Relaxed structures: Te

In pure Te, one Te atom in 27 was replaced by Cl or I. All runs used one cell of 27 atoms, in which the atoms and the lattice relaxed.

Te (P3121), relaxed in PBE (GPAW):
{"group": "P3_121", "cell": {"a": 4.569, "c": 5.894}, "sites": [["Te", "3a", 0, 0.2636, "2/3"]]}

Te (P3121), relaxed in LDA (CP2K):
{"group": "P3_121", "cell": {"a": 4.398, "c": 5.878}, "sites": [["Te", "3a", 0, 0.2804, "2/3"]]}

Cl substituting for Te in Te (P3121), 1 in 27, relaxed in PBE (GPAW):
27
Lattice="-0.0211 -8.0071 -5.8207 -6.9449 3.9853 -5.8207 6.8049 3.9288 -5.7007" pbc="T T T"
Cl -0.444 0.438 -15.415
Te -0.702 -1.489 -13.233
Te 3.483 -3.94 -11.562
Te -3.507 0.01 -11.602
Te -1.066 -3.752 -11.539
Te 1.272 -0.104 -11.509
Te -1.298 4.004 -11.522
Te -3.054 -2.783 -9.686
Te -5.445 1.039 -9.699
Te 1.676 -2.845 -9.609
Te -0.604 0.956 -9.6
Te 3.843 1.056 -9.594
Te 1.538 5.049 -9.594
Te -3.133 5.167 -9.623
Te -2.965 -4.954 -7.787
Te -3.288 2.961 -7.77
Te 1.599 -5.038 -7.706
Te -0.65 -1.169 -7.688
Te -5.4 -1.074 -7.746
Te 3.878 -1.102 -7.698
Te 1.628 2.983 -7.614
Te -5.43 3.776 -6.076
Te -3.523 0.01 -5.875
Te -1.11 -3.982 -5.79
Te 1.212 -0.094 -5.801
Te -0.651 0.929 -3.888
Te -0.671 -1.226 -1.979

I substituting for Te in Te (P3121), 1 in 27, relaxed in PBE (GPAW):
27
Lattice="-0.0122 -8.0478 -5.875 -6.9757 4.0133 -5.875 6.8194 3.9372 -5.7494" pbc="T T T"
I -0.592 0.68 -15.555
Te -0.703 -1.571 -13.269
Te 3.444 -4.006 -11.674
Te -3.534 -0.003 -11.707
Te -1.05 -3.884 -11.61
Te 1.238 -0.132 -11.594
Te -1.317 4.024 -11.648
Te -3.026 -2.865 -9.784
Te -5.437 1.032 -9.801
Te 1.682 -2.898 -9.685
Te -0.627 0.95 -9.706
Te 3.829 1.09 -9.68
Te -3.113 5.126 -9.702
Te 1.536 5.063 -9.68
Te -3.218 2.905 -7.876
Te 1.627 -5.064 -7.778
Te -2.97 -4.971 -7.838
Te -0.664 -1.139 -7.761
Te -5.36 -1.048 -7.811
Te 3.843 -1.043 -7.756
Te 1.591 2.992 -7.704
Te -5.395 3.761 -6.217
Te -1.149 -3.925 -5.854
Te 1.187 -0.07 -5.85
Te -3.517 0.043 -5.906
Te -0.641 0.943 -3.904
Te -0.636 -1.213 -2.017
